Relaxed structures: SrN2

Films of SrN2 were cut with (001), (100) or (110) faces. Each has the bulk's composition, and bare surfaces. The in-plane lattice was held at the bulk's, and all atoms relaxed.

The (001) surface of SrN2 (I4/mmm), 12.6 Å film, relaxed in PBE (VASP):
12
Lattice="3.8504 0 0 0 3.8504 0 0 0 23.7064" pbc="T T F"
N 0 0 6.534
Sr 1.925 1.925 7.194
N 0 0 7.789
N 1.925 1.925 9.613
Sr 0 0 10.286
N 1.925 1.925 10.87
N 0 0 12.837
Sr 1.925 1.925 13.42
N 0 0 14.094
N 1.925 1.925 15.917
Sr 0 0 16.513
N 1.925 1.925 17.172

The (001) surface of SrN2 (I4/mmm), 12.6 Å film, relaxed in LDA (SIESTA):
12
Lattice="3.7195 0 0 0 3.7195 0 0 0 23.7064" pbc="T T F"
N 0 0 6.596
Sr 1.86 1.86 7.247
N 0 0 7.871
N 1.86 1.86 9.632
Sr 0 0 10.312
N 1.86 1.86 10.904
N 0 0 12.802
Sr 1.86 1.86 13.394
N 0 0 14.074
N 1.86 1.86 15.835
Sr 0 0 16.459
N 1.86 1.86 17.111

The (100) surface of SrN2 (I4/mmm), 13.5 Å film, relaxed in PBE (VASP):
21
Lattice="3.8504 0 0 0 6.3021 0 0 0 24.5505" pbc="T T F"
N 1.925 0.602 6.464
N 1.925 5.7 6.464
Sr 1.925 3.151 6.766
Sr 0 0 8.397
N 0 2.499 8.394
N 0 3.803 8.394
Sr 1.925 3.151 10.324
N 1.925 0.623 10.371
N 1.925 5.679 10.371
Sr 0 0 12.275
N 0 2.526 12.275
N 0 3.776 12.275
N 1.925 0.623 14.18
Sr 1.925 3.151 14.226
N 1.925 5.679 14.18
Sr 0 0 16.153
N 0 2.499 16.157
N 0 3.803 16.157
Sr 1.925 3.151 17.784
N 1.925 0.602 18.086
N 1.925 5.7 18.086

The (100) surface of SrN2 (I4/mmm), 13.5 Å film, relaxed in LDA (SIESTA):
21
Lattice="3.7195 0 0 0 6.2135 0 0 0 24.5505" pbc="T T F"
N 1.86 0.614 6.673
N 1.86 5.6 6.673
Sr 1.86 3.107 6.95
Sr 0 0 8.525
N 0 2.447 8.536
N 0 3.766 8.536
N 1.86 0.631 10.432
Sr 1.86 3.107 10.401
N 1.86 5.583 10.432
Sr 0 0 12.275
N 0 2.473 12.275
N 0 3.741 12.275
N 1.86 0.631 14.118
Sr 1.86 3.107 14.15
N 1.86 5.583 14.118
Sr 0 0 16.025
N 0 2.447 16.015
N 0 3.766 16.015
Sr 1.86 3.107 17.601
N 1.86 0.614 17.877
N 1.86 5.6 17.877

The (110) surface of SrN2 (I4/mmm), 13.6 Å film, relaxed in PBE (VASP):
15
Lattice="4.1644 0 0 -0.6043 4.1203 0 0 0 23.89" pbc="T T F"
N 3.696 0.405 6.484
N -0.136 3.715 6.484
Sr 1.78 2.06 6.608
Sr 0 0 9.242
N 2.259 1.647 9.202
N 1.302 2.474 9.202
N 3.689 0.41 11.945
Sr 1.78 2.06 11.945
N -0.129 3.71 11.945
Sr 0 0 14.648
N 2.259 1.647 14.688
N 1.302 2.474 14.688
Sr 1.78 2.06 17.282
N 3.696 0.405 17.406
N -0.136 3.715 17.406

The (110) surface of SrN2 (I4/mmm), 13.6 Å film, relaxed in LDA (SIESTA):
15
Lattice="4.0703 -0.0411 0 -0.6313 4.0213 0 0 0 23.89" pbc="T T F"
N 3.594 0.37 6.676
N -0.155 3.61 6.676
Sr 1.72 1.99 6.78
Sr 0 0 9.33
N 2.204 1.571 9.297
N 1.235 2.409 9.297
N 3.589 0.374 11.945
Sr 1.72 1.99 11.945
N -0.15 3.606 11.945
Sr 0 0 14.56
N 2.204 1.571 14.593
N 1.235 2.409 14.593
Sr 1.72 1.99 17.11
N 3.594 0.37 17.214
N -0.155 3.61 17.214
